Relaxed structures: AlPS4

The amount of I in AlPS4 was varied, by putting it in place of one S atom in cells of 36, 24 and 6 atoms. In each cell the atoms and the lattice relaxed.

AlPS4 (I222), relaxed in rev-vdW-DF2 (VASP):
{"group": "I222", "cell": {"a": 5.576, "b": 5.683, "c": 9.124}, "sites": [["Al", "2d", 0, 0.5, 0], ["P", "2a", 0, 0, 0], ["S", "8k", 0.2115, 0.2235, 0.8757]]}

AlPS4 (I222), relaxed in PBEsol+D3(BJ) (GPAW):
{"group": "I222", "cell": {"a": 5.481, "b": 5.619, "c": 8.484}, "sites": [["Al", "2d", 0, 0.5, 0], ["P", "2a", 0, 0, 0], ["S", "8k", 0.219, 0.2231, 0.869]]}

I substituting for S in AlPS4 (I222), 4.17% I, spin-polarized, relaxed in rev-vdW-DF2 (VASP):
36
Lattice="-8.622 3.0314 4.5046 -8.5677 -2.5491 -4.6859 0.2532 -5.7622 9.2946" pbc="T T T"
S -4.429 -0.993 -1.226
S -9.959 -1.164 -1.044
P -11.267 0.149 -0.102
Al -14.361 0.391 -0.066
P -5.64 0.169 -0.014
Al -8.465 0.129 0.072
S -12.771 -0.868 0.938
S -10.015 -4.206 1.081
S -1.353 -1.229 1.068
S -6.854 -1.022 1.172
S -15.521 -1.209 3.207
S -12.991 -3.647 3.276
S -9.644 -1.443 3.356
S -7.341 1.786 3.426
S -7.209 -3.927 3.513
S -4.056 -1.609 3.511
P -14.244 -2.382 4.341
Al -11.371 -2.498 4.386
P -8.622 2.974 4.534
Al 0.081 -2.83 4.558
P -8.507 -2.695 4.562
Al -5.642 -2.751 4.675
P -2.779 -2.781 4.651
S -12.922 -1.142 5.356
S -15.537 -3.525 5.498
S -9.93 -3.772 5.616
S -7.248 -1.582 5.779
S -7.078 -7.27 5.884
S -4.057 -3.871 5.86
I -12.832 -3.644 7.816
S -10.174 -0.959 7.994
S -0.918 -4.556 8.167
S -6.697 -4.404 8.209
Al -2.562 -5.68 9.237
S -4.07 -4.446 10.395
S -9.813 -4.458 10.452

I substituting for S in AlPS4 (I222), 6.25% I, spin-polarized, relaxed in rev-vdW-DF2 (VASP):
24
Lattice="5.7958 -5.6333 0.1914 -5.6928 -5.5258 -0.0456 -0.245 5.7042 -9.5555" pbc="T T T"
P -5.855 0.119 -9.428
Al -3.04 0.137 -9.393
Al 2.818 -0.031 -9.27
S -1.427 -1.096 -8.413
S 1.182 1.154 -8.265
S 1.173 -4.343 -8.058
S 4.358 -1.101 -8.004
S -4.302 -1.496 -6.064
S -1.71 -3.838 -5.955
S -1.801 1.711 -6.006
S 1.534 -1.5 -5.855
P -3.022 -2.631 -4.895
Al -0.145 -2.636 -4.827
Al 5.599 -2.768 -4.687
P 2.726 -2.733 -4.684
S -4.313 -3.806 -3.769
S -1.755 -1.369 -3.832
S 1.354 -3.846 -3.599
S -1.669 -7.162 -3.536
I -1.571 -3.835 -1.317
S 1.643 -7.091 -0.854
S 4.637 -4.575 -0.86
S 1.36 -1.246 -0.94
P 0.278 -5.772 0.039

I substituting for S in AlPS4 (I222), 6.25% I, spin-polarized, relaxed in r2SCAN+D3(BJ) (VASP):
24
Lattice="5.7527 -5.6954 0.2018 -5.6375 -5.5726 -0.0274 -0.2411 5.7833 -9.6566" pbc="T T T"
P -5.799 0.142 -9.5
Al -3.008 0.183 -9.504
Al 2.803 -0.028 -9.342
S -1.423 -1.054 -8.514
S 1.18 1.149 -8.343
S 1.179 -4.399 -8.134
S 4.335 -1.086 -8.094
S -4.248 -1.515 -6.101
S -1.787 1.77 -6.052
S -1.689 -3.827 -5.991
S 1.526 -1.53 -5.891
Al -0.135 -2.651 -4.859
P -2.986 -2.637 -4.938
Al 5.561 -2.78 -4.739
P 2.712 -2.743 -4.733
S -1.734 -1.401 -3.871
S -4.267 -3.791 -3.82
S -1.639 -7.225 -3.587
S 1.363 -3.844 -3.649
I -1.543 -3.894 -1.301
S 1.337 -1.237 -0.931
S 1.621 -7.14 -0.818
S 4.6 -4.652 -0.815
P 0.29 -5.844 0.083

I substituting for S in AlPS4 (I222), 25% I, spin-polarized, relaxed in rev-vdW-DF2 (VASP):
6
Lattice="-0.0081 4.6007 -0.1757 -5.973 0.0175 -0.835 3.6627 -2.4306 6.6188" pbc="T T T"
P -5.801 0.061 -0.697
Al -2.979 4.502 -0.557
S -4.637 0.915 0.809
S -1.448 3.695 0.921
I 2.067 -1.105 4.541
S -0.806 0.934 4.771
